Relaxed structures: ScSe

In strained ScSe, one Se atom in 16 was replaced by Br or I. All runs used one cell of 32 atoms, in which the atoms and the lattice normal to the strained plane relaxed.

ScSe (I4/mmm), under -1.6% of biaxial strain in the (001) plane, relaxed in PBE:
{"group": "I4/mmm", "cell": {"a": 3.81, "c": 5.499}, "sites": [["Sc", "2a", 0, 0, 0], ["Se", "2b", 0, 0, 0.5]]}

Br substituting for Se in ScSe (I4/mmm), under -1.6% of biaxial strain in the (001) plane, 1 in 16, relaxed in PBE:
{"group": "I4/mmm", "cell": {"a": 10.777, "c": 11.053}, "sites": [["Br", "2a", 0, 0, 0], ["Sc", "4d", 0, 0.5, 0.25], ["Sc", "4e", 0, 0, 0.2698], ["Sc", "8f", 0.25, 0.25, 0.25], ["Sc", "8i", 0, 0.2656, 0], ["Sc", "8j", 0, 0.2498, 0.5], ["Se", "2b", 0, 0, 0.5], ["Se", "4c", 0, 0.5, 0], ["Se", "8h", 0.2486, 0.2486, 0], ["Se", "16n", 0, 0.2487, 0.2484]]}

I substituting for Se in ScSe (I4/mmm), under -1.6% of biaxial strain in the (001) plane, 1 in 16, relaxed in PBE:
{"group": "I4/mmm", "cell": {"a": 10.777, "c": 11.104}, "sites": [["I", "2a", 0, 0, 0], ["Sc", "4d", 0, 0.5, 0.25], ["Sc", "4e", 0, 0, 0.2726], ["Sc", "8f", 0.25, 0.25, 0.25], ["Sc", "8i", 0, 0.2691, 0], ["Sc", "8j", 0, 0.2499, 0.5], ["Se", "2b", 0, 0, 0.5], ["Se", "4c", 0, 0.5, 0], ["Se", "8h", 0.249, 0.249, 0], ["Se", "16n", 0, 0.249, 0.2488]]}
